Relaxed structures: W4Se7Te

One point defect at a time was put into W4Se7Te: Se vacancy (site 4 of 7); Se vacancy (site 7 of 7); Te-on-Se antisite (site 7 of 7). The perfect cell has 24 atoms. Its lattice was held, and the atoms relaxed.

W4Se7Te (Pm), relaxed in PBE+D3(BJ) (VASP):
{"group": "Pm", "cell": {"a": 5.722, "b": 3.308, "c": 12.962, "beta": 90.03}, "sites": [["Se", "1a", 0.3316, 0, 0.1233], ["Se", "1a", 0.3337, 0, 0.3824], ["Se", "1a", 0.6657, 0, 0.6163], ["Se", "1b", 0.167, 0.5, 0.8741], ["Se", "1b", 0.168, 0.5, 0.6136], ["Se", "1b", 0.8328, 0.5, 0.3822], ["Se", "1b", 0.8343, 0.5, 0.1237], ["Te", "1a", 0.6668, 0, 0.8909], ["W", "1a", 0.3295, 0, 0.7441], ["W", "1a", 0.6661, 0, 0.2526], ["W", "1b", 0.1669, 0.5, 0.2532], ["W", "1b", 0.8375, 0.5, 0.7436]]}

A neutral Se vacancy (site 4 of 7) in W4Se7Te (Pm), 24-atom cell, relaxed in PBE+D3(BJ) (VASP):
23
Lattice="-5.7225 -3.3076 0.0014 5.7225 -3.3076 -0.0014 -0.0034 3.3076 12.9625" pbc="T T T"
Te -3.789 -3.308 1.405
Te 1.95 -3.308 1.395
Se -0.927 -4.962 1.624
Se -0.927 -1.653 1.624
W 0.961 -4.957 3.311
W -1.858 -3.308 3.308
W 3.867 -3.308 3.311
W 0.961 -1.658 3.311
Se 1.942 -3.308 4.967
Se -0.931 -1.655 5
Se 4.791 -1.652 4.998
Se 1.937 0 4.96
Se -1.945 -3.308 7.949
Se -4.82 -1.684 8.052
Se 0.902 -1.624 8.051
Se -1.906 0 8.051
W -1.039 -1.739 9.693
W -3.848 0 9.706
W 1.968 0 9.693
W -1.039 1.739 9.693
Se 0.913 -1.657 11.359
Se -1.938 0 11.365
Se 0.913 1.657 11.359

A neutral Se vacancy (site 7 of 7) in W4Se7Te (Pm), 24-atom cell, relaxed in PBE+D3(BJ) (VASP):
23
Lattice="-5.7225 -3.3076 0.0014 5.7225 -3.3076 -0.0014 -0.0034 3.3076 12.9625" pbc="T T T"
Te -3.853 -3.316 1.399
Te 1.87 -3.299 1.398
Se -0.987 -4.961 1.622
Se -0.987 -1.654 1.625
W 0.901 -4.961 3.309
W -1.921 -3.308 3.305
W 3.802 -3.307 3.304
W 0.896 -1.654 3.32
Se 1.882 -3.308 4.963
Se -0.999 -1.654 5.002
Se 4.73 -1.654 4.994
Se 1.882 0.001 4.963
Se -4.734 -1.654 7.954
Se -1.893 -3.343 8.053
Se 1.023 -1.654 8.051
Se -1.893 0.035 8.053
W -0.924 -1.654 9.698
W -3.827 -0.083 9.698
W 1.895 0.083 9.696
W -0.821 1.654 9.699
Se 0.978 -1.654 11.353
Se -1.865 -0.003 11.367
Se 3.858 0.003 11.366

A neutral Te-on-Se antisite (site 7 of 7) in W4Se7Te (Pm), 24-atom cell, relaxed in PBE+D3(BJ) (VASP):
24
Lattice="-5.7225 -3.3076 0.0014 5.7225 -3.3076 -0.0014 -0.0034 3.3076 12.9625" pbc="T T T"
Te -3.78 -3.296 1.444
Te 1.943 -3.319 1.442
Se -0.928 -4.961 1.65
Se -0.932 -1.654 1.657
W 0.952 -4.961 3.349
W -1.855 -3.311 3.343
W 3.867 -3.305 3.342
W 0.959 -1.654 3.337
Se 1.938 -3.306 4.992
Se -0.931 -1.654 5.027
Se 4.786 -1.654 5.034
Se 1.938 -0.002 4.992
Se -1.936 -3.298 7.958
Se -4.796 -1.654 7.998
Se 0.921 -1.654 7.962
Se -1.936 -0.009 7.958
W -0.984 -1.654 9.643
W -3.831 0.02 9.645
W 1.891 -0.02 9.644
W -1.013 1.654 9.633
Se 0.919 -1.654 11.324
Se -1.93 -0.002 11.326
Se 3.792 0.002 11.324
Te 0.906 1.654 11.525
